Tetragonal Ba6N2PSb from first principles

This crystal was built from Ca6N2PAs (P4/mmm; itself made from Ca3NP by substitution) by replacing As by Sb, then replacing Ca by Ba.

VASP relaxed the cell in PBEsol, with PBE PAW potentials (N, P, Sb, Ba_sv), a 520 eV cutoff, Gaussian smearing of 0.02 eV. A copy was also relaxed with the machine-learned potential PET-OMat-S.

Computing times, on virtual CPUs of a shared server
Method | k-points | One run
PBEsol (VASP) | 5×5×3 | 3.7 min on 1 CPU
PET-OMat-S | n/a | under 1 s on 1 CPU
One run is the wall time to compute the 10-atom cell from scratch, at fixed geometry with those k-points, plus any analysis of its bands, orbitals and charges, which differs between methods.

A machine-learned potential finds that this structure, once disturbed, distorts and gains at least 46 meV per atom. The formation energy's elemental references include orthorhombic P.

data_Ba6N2PSb
_symmetry_space_group_name_H-M 'P4/mmm'
_symmetry_Int_Tables_number 123
_cell_length_a 5.421
_cell_length_b 5.421
_cell_length_c 10.836
_cell_angle_alpha 90
_cell_angle_beta 90
_cell_angle_gamma 90
loop_
_atom_site_label
_atom_site_fract_x
_atom_site_fract_y
_atom_site_fract_z
N1 0.5 0.5 0.2481
P1 0 0 0
Ba1 0 0.5 0.243
Ba2 0.5 0.5 0
Ba3 0.5 0.5 0.5
Sb1 0 0 0.5

Formation energy (eV/atom): PBEsol gives −0.720, PET-OMat-S gives −0.686
Volume per atom (Å³): PBEsol gives 31.84, PET-OMat-S gives 33.35
Highest TO phonon at Γ (cm⁻¹): PBEsol gives 353, PET-OMat-S gives 352

It has no band gap in PBEsol. mBJ in the program VASP has no result, as it failed a test of convergence.

At 0 K, PBEsol finds it unstable, with imaginary vibration at the zone centre (down to 177i cm⁻¹).